Relaxed structures: Ag8Cu

In Ag8Cu, every Cu atom was replaced by Li or Pd. Each began in the structure of Ag8Cu, and the atoms and the lattice relaxed within its symmetry.

Ag8Cu (P-3m1), relaxed in PBEsol (Quantum ESPRESSO):
{"group": "P-3m1", "cell": {"a": 2.854, "c": 20.596}, "sites": [["Ag", "2c", 0, 0, 0.3294], ["Ag", "2d", "1/3", "2/3", 0.1015], ["Ag", "2d", "1/3", "2/3", 0.4431], ["Ag", "2d", "1/3", "2/3", 0.7844], ["Cu", "1a", 0, 0, 0]]}

Ag8Cu (P-3m1), relaxed in SG4 (VASP):
{"group": "P-3m1", "cell": {"a": 2.852, "c": 20.606}, "sites": [["Ag", "2c", 0, 0, 0.3295], ["Ag", "2d", "1/3", "2/3", 0.1017], ["Ag", "2d", "1/3", "2/3", 0.4431], ["Ag", "2d", "1/3", "2/3", 0.7842], ["Cu", "1a", 0, 0, 0]]}

Ag8Li (P-3m1), relaxed in r2SCAN (VASP):
{"group": "P-3m1", "cell": {"a": 2.906, "c": 20.986}, "sites": [["Ag", "2c", 0, 0, 0.3313], ["Ag", "2d", "1/3", "2/3", 0.1051], ["Ag", "2d", "1/3", "2/3", 0.4438], ["Ag", "2d", "1/3", "2/3", 0.7809], ["Li", "1a", 0, 0, 0]]}

Ag8Li (P-3m1), relaxed in PBEsol (Quantum ESPRESSO):
{"group": "P-3m1", "cell": {"a": 2.871, "c": 20.771}, "sites": [["Ag", "2c", 0, 0, 0.3315], ["Ag", "2d", "1/3", "2/3", 0.1059], ["Ag", "2d", "1/3", "2/3", 0.4439], ["Ag", "2d", "1/3", "2/3", 0.7805], ["Li", "1a", 0, 0, 0]]}

Ag8Li (P-3m1), relaxed in SG4 (VASP):
{"group": "P-3m1", "cell": {"a": 2.869, "c": 20.796}, "sites": [["Ag", "2c", 0, 0, 0.3318], ["Ag", "2d", "1/3", "2/3", 0.1067], ["Ag", "2d", "1/3", "2/3", 0.444], ["Ag", "2d", "1/3", "2/3", 0.78], ["Li", "1a", 0, 0, 0]]}

Ag8Pd (P-3m1), relaxed in r2SCAN (VASP):
{"group": "P-3m1", "cell": {"a": 2.892, "c": 21.124}, "sites": [["Ag", "2c", 0, 0, 0.3318], ["Ag", "2d", "1/3", "2/3", 0.1074], ["Ag", "2d", "1/3", "2/3", 0.4437], ["Ag", "2d", "1/3", "2/3", 0.7805], ["Pd", "1a", 0, 0, 0]]}

Ag8Pd (P-3m1), relaxed in PBEsol (Quantum ESPRESSO):
{"group": "P-3m1", "cell": {"a": 2.857, "c": 20.874}, "sites": [["Ag", "2c", 0, 0, 0.332], ["Ag", "2d", "1/3", "2/3", 0.1079], ["Ag", "2d", "1/3", "2/3", 0.4438], ["Ag", "2d", "1/3", "2/3", 0.7802], ["Pd", "1a", 0, 0, 0]]}

Ag8Pd (P-3m1), relaxed in SG4 (VASP):
{"group": "P-3m1", "cell": {"a": 2.855, "c": 20.867}, "sites": [["Ag", "2c", 0, 0, 0.3319], ["Ag", "2d", "1/3", "2/3", 0.1079], ["Ag", "2d", "1/3", "2/3", 0.4438], ["Ag", "2d", "1/3", "2/3", 0.7802], ["Pd", "1a", 0, 0, 0]]}

Ag8Li (P-3m1), held on the lattice of Ag8Cu, relaxed in r2SCAN (VASP):
{"group": "P-3m1", "cell": {"a": 2.889, "c": 20.815}, "sites": [["Ag", "2c", 0, 0, 0.3309], ["Ag", "2d", "1/3", "2/3", 0.1042], ["Ag", "2d", "1/3", "2/3", 0.4437], ["Ag", "2d", "1/3", "2/3", 0.7816], ["Li", "1a", 0, 0, 0]]}

Ag8Li (P-3m1), held on the lattice of Ag8Cu, relaxed in PBEsol (Quantum ESPRESSO):
{"group": "P-3m1", "cell": {"a": 2.854, "c": 20.596}, "sites": [["Ag", "2c", 0, 0, 0.331], ["Ag", "2d", "1/3", "2/3", 0.1048], ["Ag", "2d", "1/3", "2/3", 0.4437], ["Ag", "2d", "1/3", "2/3", 0.7813], ["Li", "1a", 0, 0, 0]]}

Ag8Li (P-3m1), held on the lattice of Ag8Cu, relaxed in SG4 (VASP):
{"group": "P-3m1", "cell": {"a": 2.852, "c": 20.605}, "sites": [["Ag", "2c", 0, 0, 0.3313], ["Ag", "2d", "1/3", "2/3", 0.1056], ["Ag", "2d", "1/3", "2/3", 0.4438], ["Ag", "2d", "1/3", "2/3", 0.7809], ["Li", "1a", 0, 0, 0]]}
